Relaxed structures: GeSi9

In GeSi9, every Ge atom was replaced by C or Sn. Each began in the structure of GeSi9, and the atoms and the lattice relaxed within its symmetry.

GeSi9 (I-4), relaxed in LDA (Quantum ESPRESSO):
{"group": "I-4", "cell": {"a": 8.568, "c": 5.419}, "sites": [["Ge", "2a", 0, 0, 0], ["Si", "2d", 0, 0.5, 0.75], ["Si", "8g", 0.1, 0.3009, 0.4998], ["Si", "8g", 0.1014, 0.7976, 0.2542]]}

CSi9 (I-4), relaxed in PBEsol (VASP):
{"group": "I-4", "cell": {"a": 8.205, "c": 5.221}, "sites": [["C", "2a", 0, 0, 0], ["Si", "2d", 0, 0.5, 0.75], ["Si", "8g", 0.085, 0.8247, 0.2074], ["Si", "8g", 0.1027, 0.2889, 0.4992]]}

CSi9 (I-4), relaxed in LDA (Quantum ESPRESSO):
{"group": "I-4", "cell": {"a": 8.152, "c": 5.186}, "sites": [["C", "2a", 0, 0, 0], ["Si", "2d", 0, 0.5, 0.75], ["Si", "8g", 0.085, 0.8248, 0.2073], ["Si", "8g", 0.1027, 0.2889, 0.4992]]}

SnSi9 (I-4), relaxed in PBEsol (VASP):
{"group": "I-4", "cell": {"a": 8.749, "c": 5.542}, "sites": [["Si", "2d", 0, 0.5, 0.75], ["Si", "8g", 0.1002, 0.305, 0.4991], ["Si", "8g", 0.107, 0.7877, 0.272], ["Sn", "2a", 0, 0, 0]]}

SnSi9 (I-4), relaxed in LDA (Quantum ESPRESSO):
{"group": "I-4", "cell": {"a": 8.691, "c": 5.505}, "sites": [["Si", "2d", 0, 0.5, 0.75], ["Si", "8g", 0.1002, 0.3049, 0.4991], ["Si", "8g", 0.107, 0.7878, 0.2718], ["Sn", "2a", 0, 0, 0]]}

SnSi9 (I-4), held on the lattice of GeSi9, relaxed in PBEsol (VASP):
{"group": "I-4", "cell": {"a": 8.626, "c": 5.456}, "sites": [["Si", "2d", 0, 0.5, 0.75], ["Si", "8g", 0.1005, 0.3053, 0.4993], ["Si", "8g", 0.107, 0.7876, 0.2729], ["Sn", "2a", 0, 0, 0]]}

SnSi9 (I-4), held on the lattice of GeSi9, relaxed in LDA (Quantum ESPRESSO):
{"group": "I-4", "cell": {"a": 8.568, "c": 5.419}, "sites": [["Si", "2d", 0, 0.5, 0.75], ["Si", "8g", 0.1005, 0.3053, 0.4993], ["Si", "8g", 0.107, 0.7877, 0.2728], ["Sn", "2a", 0, 0, 0]]}
